ZrPbS (P4/nmm)

ZrPbS was modelled from ZrGeS (P4/nmm) by replacing Ge by Pb.

Method
PBEsol: plane-wave DFT (VASP), gave the structure
PET-OMat-S: machine-learned potential, relaxed for itself
PBE: plane-wave DFT (Quantum ESPRESSO), relaxed for itself

Computing times, on virtual CPUs of a shared server
Method | k-points | One run
PBEsol (VASP) | 10×10×5 | not given
PBE (Quantum ESPRESSO) | 10×10×5 | 2.7 min on 2 CPUs
revTPSS (VASP) | 10×10×5 | not given
PET-OMat-S | n/a | under 1 s on 1 CPU
One run is the wall time to compute the 6-atom cell from scratch, at fixed geometry with those k-points, plus any analysis of its bands, orbitals and charges, which differs between methods.

The density of states is a broadened average over interpolated bands, and can be 20% or more from the value at the Fermi level itself. The formation energy's elemental references include the S8 molecule.

Structure
Tetragonal, P4/nmm (No. 129, origin choice 1), with a = 3.975 Å, c = 8.132 Å
S 2c (0, 1/2, 0.379)
Pb 2a (0, 0, 0)
Zr 2c (1/2, 0, 0.303)

Stability
At 0 K, PBEsol finds it unstable against strain, though local-orbital LDA in the program CP2K finds no imaginary vibration at the zone centre.

Properties
Formation energy (eV/atom): PBEsol gives −0.677, PET-OMat-S gives −0.609
Volume per atom (Å³): PBEsol gives 21.41, PET-OMat-S gives 22.38, PBE gives 22.37
Density of states at E_F (states/eV per atom): PBEsol gives 0.39, PBE gives 0.39
Highest phonon at Γ (cm⁻¹): PBEsol gives 300, PET-OMat-S gives 292

It has no band gap in PBEsol, and the states at the Fermi level are mainly Zr d. Local-orbital LDA in the program CP2K disagrees on the formation energy, giving −0.878 eV/atom.